Relaxed structures: WRu2Al

In WRu2Al, every W atom was replaced by Ti or Mo. Each began in the structure of WRu2Al, and the atoms and the lattice relaxed within its symmetry.

TiRu2Al (Fm-3m), held on the lattice of WRu2Al, relaxed in r2SCAN (our DFT code):
{"group": "Fm-3m", "cell": {"a": 6.091}, "sites": [["Al", "4a", 0, 0, 0], ["Ru", "8c", 0.25, 0.25, 0.25], ["Ti", "4b", 0, 0, 0.5]]}

TiRu2Al (Fm-3m), held on the lattice of WRu2Al, relaxed in PBE (SIESTA):
{"group": "Fm-3m", "cell": {"a": 6.14}, "sites": [["Al", "4a", 0, 0, 0], ["Ru", "8c", 0.25, 0.25, 0.25], ["Ti", "4b", 0, 0, 0.5]]}
